Relaxed structures: SiSn

Biaxial strain was applied to SiSn in the (0001) plane. Positive strain is tensile. The atoms and the rest of the lattice relaxed, so that the only stress is the imposed one.

SiSn (P63mc), relaxed in LDA (VASP):
{"group": "P6_3mc", "cell": {"a": 4.213, "c": 6.948}, "sites": [["Si", "2b", "1/3", "2/3", 0.3751], ["Sn", "2b", "1/3", "2/3", 0.0009]]}

SiSn (P63mc), relaxed in WC (SIESTA):
{"group": "P6_3mc", "cell": {"a": 4.248, "c": 7.004}, "sites": [["Si", "2b", "1/3", "2/3", 0.3751], ["Sn", "2b", "1/3", "2/3", 0.0009]]}

SiSn (P63mc), +1% biaxial strain in the (0001) plane, relaxed in r2SCAN (VASP):
{"group": "P6_3mc", "cell": {"a": 4.28, "c": 6.969}, "sites": [["Si", "2b", "1/3", "2/3", 0.3759], ["Sn", "2b", "1/3", "2/3", 0.0001]]}

SiSn (P63mc), +1% biaxial strain in the (0001) plane, relaxed in PBEsol (GPAW):
{"group": "P6_3mc", "cell": {"a": 4.264, "c": 6.932}, "sites": [["Si", "2b", "1/3", "2/3", 0.3761], ["Sn", "2b", "1/3", "2/3", 0.9999]]}

SiSn (P63mc), +1% biaxial strain in the (0001) plane, relaxed in WC (SIESTA):
{"group": "P6_3mc", "cell": {"a": 4.291, "c": 6.977}, "sites": [["Si", "2b", "1/3", "2/3", 0.3761], ["Sn", "2b", "1/3", "2/3", 0.9999]]}

SiSn (P63mc), +2% biaxial strain in the (0001) plane, relaxed in r2SCAN (VASP):
{"group": "P6_3mc", "cell": {"a": 4.322, "c": 6.949}, "sites": [["Si", "2b", "1/3", "2/3", 0.3768], ["Sn", "2b", "1/3", "2/3", 0.9992]]}

SiSn (P63mc), +2% biaxial strain in the (0001) plane, relaxed in PBEsol (GPAW):
{"group": "P6_3mc", "cell": {"a": 4.306, "c": 6.904}, "sites": [["Si", "2b", "1/3", "2/3", 0.3771], ["Sn", "2b", "1/3", "2/3", 0.9989]]}

SiSn (P63mc), +2% biaxial strain in the (0001) plane, relaxed in WC (SIESTA):
{"group": "P6_3mc", "cell": {"a": 4.333, "c": 6.947}, "sites": [["Si", "2b", "1/3", "2/3", 0.3771], ["Sn", "2b", "1/3", "2/3", 0.9989]]}

SiSn (P63mc), +3% biaxial strain in the (0001) plane, relaxed in r2SCAN (VASP):
{"group": "P6_3mc", "cell": {"a": 4.364, "c": 6.928}, "sites": [["Si", "2b", "1/3", "2/3", 0.3776], ["Sn", "2b", "1/3", "2/3", 0.9984]]}

SiSn (P63mc), +3% biaxial strain in the (0001) plane, relaxed in PBEsol (GPAW):
{"group": "P6_3mc", "cell": {"a": 4.348, "c": 6.877}, "sites": [["Si", "2b", "1/3", "2/3", 0.3782], ["Sn", "2b", "1/3", "2/3", 0.9978]]}

SiSn (P63mc), +3% biaxial strain in the (0001) plane, relaxed in LDA (VASP):
{"group": "P6_3mc", "cell": {"a": 4.34, "c": 6.861}, "sites": [["Si", "2b", "1/3", "2/3", 0.3783], ["Sn", "2b", "1/3", "2/3", 0.9977]]}

SiSn (P63mc), +3% biaxial strain in the (0001) plane, relaxed in WC (SIESTA):
{"group": "P6_3mc", "cell": {"a": 4.375, "c": 6.921}, "sites": [["Si", "2b", "1/3", "2/3", 0.3782], ["Sn", "2b", "1/3", "2/3", 0.9978]]}

SiSn (P63mc), +3% biaxial strain in the (0001) plane, other dimensions held, relaxed in r2SCAN (VASP):
{"group": "P6_3mc", "cell": {"a": 4.364, "c": 6.992}, "sites": [["Si", "2b", "1/3", "2/3", 0.3769], ["Sn", "2b", "1/3", "2/3", 0.9991]]}

SiSn (P63mc), +3% biaxial strain in the (0001) plane, other dimensions held, relaxed in PBEsol (GPAW):
{"group": "P6_3mc", "cell": {"a": 4.348, "c": 6.96}, "sites": [["Si", "2b", "1/3", "2/3", 0.3773], ["Sn", "2b", "1/3", "2/3", 0.9987]]}

SiSn (P63mc), +3% biaxial strain in the (0001) plane, other dimensions held, relaxed in WC (SIESTA):
{"group": "P6_3mc", "cell": {"a": 4.375, "c": 7.004}, "sites": [["Si", "2b", "1/3", "2/3", 0.3772], ["Sn", "2b", "1/3", "2/3", 0.9988]]}
